Relaxed structures: RuNiAl2

The amount of Fe in RuNiAl2 was varied, by putting it in place of one Ni atom in cells of 32 and 16 atoms. In each cell the atoms and the lattice relaxed.

Fe substituting for Ni in RuNiAl2 (P4/mmm), 12.5% Fe, relaxed in PBEsol (VASP):
{"group": "I4/mmm", "cell": {"a": 8.373, "c": 11.419}, "sites": [["Al", "16n", 0, 0.2469, 0.1239], ["Al", "16n", 0, 0.2506, 0.376], ["Fe", "2a", 0, 0, 0], ["Ni", "2b", 0, 0, 0.5], ["Ni", "4c", 0, 0.5, 0], ["Ni", "8h", 0.2486, 0.2486, 0], ["Ru", "4d", 0, 0.5, 0.25], ["Ru", "4e", 0, 0, 0.2536], ["Ru", "8f", 0.25, 0.25, 0.25]]}

Fe substituting for Ni in RuNiAl2 (P4/mmm), 25% Fe, relaxed in PBEsol (VASP):
{"group": "I4/mmm", "cell": {"a": 5.896, "c": 11.487}, "sites": [["Al", "16m", 0.2465, 0.2465, 0.3763], ["Fe", "2b", 0, 0, 0.5], ["Ni", "2a", 0, 0, 0], ["Ni", "4c", 0, 0.5, 0], ["Ru", "4d", 0, 0.5, 0.25], ["Ru", "4e", 0, 0, 0.2446]]}
